Relaxed structures: Cu2CdSnSe4

In Cu2CdSnSe4, every Se atom was replaced by S or Te. Each began in the structure of Cu2CdSnSe4, and the atoms and the lattice relaxed within its symmetry.

Cu2CdSnSe4 (I-42m), relaxed in PBE+D3(BJ) (CP2K):
{"group": "I-42m", "cell": {"a": 5.857, "c": 11.485}, "sites": [["Cd", "2a", 0, 0, 0], ["Cu", "4d", 0, 0.5, 0.25], ["Se", "8i", 0.2463, 0.2463, 0.358], ["Sn", "2b", 0, 0, 0.5]]}

Cu2CdSnS4 (I-42m), relaxed in PBE+D3(BJ) (CP2K):
{"group": "I-42m", "cell": {"a": 5.578, "c": 10.881}, "sites": [["Cd", "2a", 0, 0, 0], ["Cu", "4d", 0, 0.5, 0.25], ["S", "8i", 0.2441, 0.2441, 0.3583], ["Sn", "2b", 0, 0, 0.5]]}

Cu2CdSnTe4 (I-42m), relaxed in PBE (VASP):
{"group": "I-42m", "cell": {"a": 6.321, "c": 12.494}, "sites": [["Cd", "2a", 0, 0, 0], ["Cu", "4d", 0, 0.5, 0.25], ["Sn", "2b", 0, 0, 0.5], ["Te", "8i", 0.2482, 0.2482, 0.3575]]}

Cu2CdSnTe4 (I-42m), relaxed in PBE+D3(BJ) (CP2K):
{"group": "I-42m", "cell": {"a": 6.25, "c": 12.375}, "sites": [["Cd", "2a", 0, 0, 0], ["Cu", "4d", 0, 0.5, 0.25], ["Sn", "2b", 0, 0, 0.5], ["Te", "8i", 0.2496, 0.2496, 0.3572]]}

Cu2CdSnS4 (I-42m), held on the lattice of Cu2CdSnSe4, relaxed in PBE (VASP):
{"group": "I-42m", "cell": {"a": 5.922, "c": 11.611}, "sites": [["Cd", "2a", 0, 0, 0], ["Cu", "4d", 0, 0.5, 0.25], ["S", "8i", 0.2397, 0.2397, 0.3628], ["Sn", "2b", 0, 0, 0.5]]}

Cu2CdSnS4 (I-42m), held on the lattice of Cu2CdSnSe4, relaxed in PBE+D3(BJ) (CP2K):
{"group": "I-42m", "cell": {"a": 5.857, "c": 11.485}, "sites": [["Cd", "2a", 0, 0, 0], ["Cu", "4d", 0, 0.5, 0.25], ["S", "8i", 0.2428, 0.2428, 0.36], ["Sn", "2b", 0, 0, 0.5]]}
